Relaxed structures: Zr3Ti2O10

Hydrostatic pressure was applied to Zr3Ti2O10. The atoms and the lattice relaxed at each pressure.

Zr3Ti2O10 (I4/mmm), at 1.5 GPa, relaxed in PBE (VASP):
{"group": "I4/mmm", "cell": {"a": 3.537, "c": 25.034}, "sites": [["O", "4d", 0, 0.5, 0.25], ["O", "8g", 0, 0.5, 0.0514], ["O", "8g", 0, 0.5, 0.1472], ["Ti", "4e", 0, 0, 0.0993], ["Zr", "2b", 0, 0, 0.5], ["Zr", "4e", 0, 0, 0.3015]]}

Zr3Ti2O10 (I4/mmm), at 3 GPa, relaxed in PBE (VASP):
{"group": "I4/mmm", "cell": {"a": 3.53, "c": 24.984}, "sites": [["O", "4d", 0, 0.5, 0.25], ["O", "8g", 0, 0.5, 0.0514], ["O", "8g", 0, 0.5, 0.1471], ["Ti", "4e", 0, 0, 0.0993], ["Zr", "2b", 0, 0, 0.5], ["Zr", "4e", 0, 0, 0.3015]]}

Zr3Ti2O10 (I4/mmm), at 4.5 GPa, relaxed in PBE (VASP):
{"group": "I4/mmm", "cell": {"a": 3.523, "c": 24.936}, "sites": [["O", "4d", 0, 0.5, 0.25], ["O", "8g", 0, 0.5, 0.0514], ["O", "8g", 0, 0.5, 0.1471], ["Ti", "4e", 0, 0, 0.0993], ["Zr", "2b", 0, 0, 0.5], ["Zr", "4e", 0, 0, 0.3015]]}
